Crystal record: MgZn3Se2Te2 (Cmmm)

This crystal was derived from MgCd3Se2Te2 (Cmmm; itself made from CdTe by substitution) by replacing Cd by Zn.

We optimised the atoms and lattice with plane-wave r2SCAN in VASP, keeping the symmetry. For comparison we relaxed it with PBEsol (VASP), the machine-learned potential MACE-MPA-0 and LDA (GPAW).

Computing times, on virtual CPUs of a shared Intel Xeon server
Method | k-points | One run
r2SCAN (VASP) | 6×6×9 | not given
PBEsol (VASP) | 6×6×9 | not given
LDA (GPAW) | 6×6×9 | 2.6 min on 4 CPUs
HSE06 (VASP) | 3×3×5 | not given
MACE-MPA-0 | n/a | under 1 s on 1 CPU
One run is the wall time to compute the 8-atom cell from scratch, at fixed geometry with those k-points, plus any analysis of its bands, orbitals and charges, which differs between methods.

A machine-learned potential finds that this structure, once disturbed, distorts and gains at least 281 meV per atom. Optical values are for the mean permittivity over polarisations, from direct transitions, broadened by 0.1 eV or more, and lack excitons, local fields and phonons. They have a k-mesh of their own (10×10×14), which can leave them a few per cent off. Free electrons have Gaussian fillings of 0.2 eV here, and an assumed damping of 0.1 eV. In tests on transparent crystals, the index at 589 nm was typically 11% too high in PBEsol and 6% too high in r2SCAN. In tests on known metals, the reflectance of orange or red light was typically 5 points off, but up to 30 in coloured ones such as copper and gold. In tests on known crystals, the index and extinction at 193 nm were typically 0.1 off, and at times 0.6. The density of states is a broadened average over interpolated bands, and can be 20% or more from the value at the Fermi level itself.

Orthorhombic, Cmmm (No. 65), with a = 8.005 Å, b = 11.061 Å, c = 3.965 Å
Mg 2d (0, 0, 1/2)
Se 4j (0, 0.2447, 1/2)
Zn 4e (1/4, 1/4, 0), 2c (0, 1/2, 1/2)
Te 4g (0.263, 0, 0)

Property | Method and value
Formation energy (eV/atom) | r2SCAN gives −0.507, PBEsol gives −0.391, MACE-MPA-0 gives −0.437, LDA gives −0.389
Volume per atom (Å³) | r2SCAN gives 21.94, PBEsol gives 21.39, MACE-MPA-0 gives 22.25, LDA gives 20.60
Reflectance at 589 nm (%) | r2SCAN gives 34.2, PBEsol gives 39.0
Refractive index at 589 nm | r2SCAN gives 3.79, PBEsol gives 4.23
Extinction coefficient at 193 nm | r2SCAN gives 2.08, PBEsol gives 2.14
Density of states at E_F (states/eV per atom) | r2SCAN gives 0.26, PBEsol gives 0.33, LDA gives 0.34
Highest phonon at Γ (cm⁻¹) | PBEsol gives 246, MACE-MPA-0 gives 225

It has no band gap in r2SCAN, and the states at the Fermi level are mainly Te p and Se p.

At 0 K, PBEsol finds it unstable, with imaginary vibration at the zone centre (down to 85i cm⁻¹).